Relaxed structures: K6TaNbO16

Biaxial strain was applied to K6TaNbO16 in the (001) plane. Positive strain is tensile. Indices refer to the conventional cell of the ordered crystal (C2). On the tetragonal axes of the simpler crystal in which Nb and Ta aren't told apart, (001) is of the type {101}. The atoms and the rest of the lattice relaxed, so that the only stress is the imposed one.

K6TaNbO16 (C2), -1% biaxial strain in the (001) plane, relaxed in PBE (VASP):
{"group": "C2", "cell": {"a": 10.52, "b": 6.831, "c": 10.716, "beta": 98.8}, "sites": [["K", "4c", 0.1239, 0.0018, 0.3746], ["K", "4c", 0.124, 0.5009, 0.8741], ["K", "4c", 0.2495, 0.5009, 0.2504], ["Nb", "2b", 0, 0.5006, 0.5], ["O", "4c", 0.0235, 0.6397, 0.3386], ["O", "4c", 0.024, 0.1388, 0.8385], ["O", "4c", 0.0958, 0.7137, 0.6154], ["O", "4c", 0.0963, 0.2133, 0.1153], ["O", "4c", 0.1156, 0.7856, 0.0964], ["O", "4c", 0.1161, 0.2869, 0.5953], ["O", "4c", 0.1639, 0.3598, 0.4784], ["O", "4c", 0.1642, 0.8586, 0.9787], ["Ta", "2a", 0, 0.9996, 0]]}

K6TaNbO16 (C2), -2% biaxial strain in the (001) plane, relaxed in PBE (VASP):
{"group": "C2", "cell": {"a": 10.413, "b": 6.762, "c": 10.818, "beta": 98.63}, "sites": [["K", "4c", 0.1229, 0.0033, 0.3736], ["K", "4c", 0.123, 0.5024, 0.8732], ["K", "4c", 0.2496, 0.5016, 0.2504], ["Nb", "2b", 0, 0.5007, 0.5], ["O", "4c", 0.0246, 0.639, 0.3395], ["O", "4c", 0.0251, 0.1382, 0.8394], ["O", "4c", 0.0957, 0.7153, 0.6151], ["O", "4c", 0.0962, 0.215, 0.115], ["O", "4c", 0.1157, 0.7837, 0.0961], ["O", "4c", 0.1163, 0.285, 0.595], ["O", "4c", 0.1657, 0.3588, 0.4797], ["O", "4c", 0.1661, 0.8575, 0.9801], ["Ta", "2a", 0, 0.9997, 0]]}

K6TaNbO16 (C2), -3% biaxial strain in the (001) plane, relaxed in PBE (VASP):
{"group": "C2", "cell": {"a": 10.307, "b": 6.693, "c": 10.928, "beta": 98.48}, "sites": [["K", "4c", 0.122, 0.0051, 0.3723], ["K", "4c", 0.1221, 0.5043, 0.8719], ["K", "4c", 0.2496, 0.5025, 0.2504], ["Nb", "2b", 0, 0.5008, 0.5], ["O", "4c", 0.0259, 0.6383, 0.3406], ["O", "4c", 0.0264, 0.1375, 0.8405], ["O", "4c", 0.0956, 0.7168, 0.6148], ["O", "4c", 0.0961, 0.2166, 0.1147], ["O", "4c", 0.1157, 0.7817, 0.0959], ["O", "4c", 0.1163, 0.283, 0.5948], ["O", "4c", 0.1676, 0.3576, 0.4813], ["O", "4c", 0.168, 0.8562, 0.9817], ["Ta", "2a", 0, 0.9998, 0]]}

K6TaNbO16 (C2), -3% biaxial strain in the (001) plane, other dimensions held, relaxed in PBE (VASP):
{"group": "C2", "cell": {"a": 10.307, "b": 6.693, "c": 10.617, "beta": 98.74}, "sites": [["K", "4c", 0.1236, 0.0028, 0.3734], ["K", "4c", 0.1236, 0.502, 0.8728], ["K", "4c", 0.2497, 0.5009, 0.2504], ["Nb", "2b", 0, 0.5006, 0.5], ["O", "4c", 0.0248, 0.6405, 0.3372], ["O", "4c", 0.0252, 0.1396, 0.837], ["O", "4c", 0.0968, 0.7171, 0.6168], ["O", "4c", 0.0974, 0.2168, 0.1167], ["O", "4c", 0.1173, 0.782, 0.0973], ["O", "4c", 0.1178, 0.2833, 0.5962], ["O", "4c", 0.167, 0.3581, 0.4786], ["O", "4c", 0.1674, 0.8568, 0.9789], ["Ta", "2a", 0, 0.9997, 0]]}
